Relaxed structures: Hf2TiNi

In Hf2TiNi, one Hf atom in 16 was replaced by Zr or Nb. All runs used one cell of 32 atoms, in which the atoms and the lattice relaxed.

Hf2TiNi (P4/mmm), relaxed in r2SCAN+rVV10:
{"group": "P4/mmm", "cell": {"a": 3.12, "c": 7.16}, "sites": [["Hf", "2g", 0, 0, 0.2751], ["Ni", "1d", 0.5, 0.5, 0.5], ["Ti", "1c", 0.5, 0.5, 0]]}

Zr substituting for Hf in Hf2TiNi (P4/mmm), 1 in 16, relaxed in r2SCAN:
{"group": "I4mm", "cell": {"a": 9.116, "c": 13.671}, "sites": [["Hf", "2a", 0, 0, 0.3464], ["Hf", "2a", 0, 0, 0.6524], ["Hf", "2a", 0, 0, 0.847], ["Hf", "4b", 0, 0.5, 0.1259], ["Hf", "4b", 0, 0.5, 0.3748], ["Hf", "8c", 0.2489, 0.2489, 0.6357], ["Hf", "8c", 0.2499, 0.2499, 0.3639], ["Ni", "8d", 0, 0.2839, 0.7499], ["Ni", "8d", 0, 0.2863, 0.2506], ["Ti", "8d", 0, 0.2147, 0.4994], ["Ti", "8d", 0, 0.2149, 0], ["Zr", "2a", 0, 0, 0.155]]}

Zr substituting for Hf in Hf2TiNi (P4/mmm), 1 in 16, relaxed in PBEsol:
{"group": "I4mm", "cell": {"a": 8.789, "c": 14.223}, "sites": [["Hf", "2a", 0, 0, 0.3621], ["Hf", "2a", 0, 0, 0.6377], ["Hf", "2a", 0, 0, 0.8634], ["Hf", "4b", 0, 0.5, 0.1364], ["Hf", "4b", 0, 0.5, 0.3634], ["Hf", "8c", 0.2497, 0.2497, 0.637], ["Hf", "8c", 0.2498, 0.2498, 0.363], ["Ni", "8d", 0, 0.2509, 0.7504], ["Ni", "8d", 0, 0.2543, 0.2506], ["Ti", "8d", 0, 0.2483, 0.5], ["Ti", "8d", 0, 0.2511, 0.9994], ["Zr", "2a", 0, 0, 0.136]]}

Nb substituting for Hf in Hf2TiNi (P4/mmm), 1 in 16, relaxed in r2SCAN:
{"group": "I4mm", "cell": {"a": 8.989, "c": 13.924}, "sites": [["Hf", "2a", 0, 0, 0.3762], ["Hf", "2a", 0, 0, 0.6268], ["Hf", "2a", 0, 0, 0.8651], ["Hf", "4b", 0, 0.5, 0.1468], ["Hf", "4b", 0, 0.5, 0.3541], ["Hf", "8c", 0.2465, 0.2465, 0.136], ["Hf", "8c", 0.2497, 0.2497, 0.8639], ["Nb", "2a", 0, 0, 0.1306], ["Ni", "8d", 0, 0.2176, 0.2531], ["Ni", "8d", 0, 0.226, 0.7457], ["Ti", "8d", 0, 0.2653, 0.0003], ["Ti", "8d", 0, 0.2805, 0.501]]}

Nb substituting for Hf in Hf2TiNi (P4/mmm), 1 in 16, relaxed in PBEsol:
{"group": "I4mm", "cell": {"a": 8.78, "c": 14.146}, "sites": [["Hf", "2a", 0, 0, 0.3676], ["Hf", "2a", 0, 0, 0.6336], ["Hf", "2a", 0, 0, 0.8656], ["Hf", "4b", 0, 0.5, 0.1403], ["Hf", "4b", 0, 0.5, 0.3608], ["Hf", "8c", 0.2477, 0.2477, 0.1371], ["Hf", "8c", 0.2498, 0.2498, 0.8636], ["Nb", "2a", 0, 0, 0.1297], ["Ni", "8d", 0, 0.2348, 0.2495], ["Ni", "8d", 0, 0.2416, 0.7489], ["Ti", "8d", 0, 0.2524, 0.0005], ["Ti", "8d", 0, 0.2599, 0.5007]]}

Nb substituting for Hf in Hf2TiNi (P4/mmm), 1 in 16, relaxed in r2SCAN+rVV10:
{"group": "I4mm", "cell": {"a": 8.963, "c": 13.85}, "sites": [["Hf", "2a", 0, 0, 0.3766], ["Hf", "2a", 0, 0, 0.6265], ["Hf", "2a", 0, 0, 0.8657], ["Hf", "4b", 0, 0.5, 0.1473], ["Hf", "4b", 0, 0.5, 0.3536], ["Hf", "8c", 0.2465, 0.2465, 0.1358], ["Hf", "8c", 0.2497, 0.2497, 0.864], ["Nb", "2a", 0, 0, 0.1301], ["Ni", "8d", 0, 0.2178, 0.253], ["Ni", "8d", 0, 0.2259, 0.7459], ["Ti", "8d", 0, 0.2656, 0.0002], ["Ti", "8d", 0, 0.2808, 0.501]]}
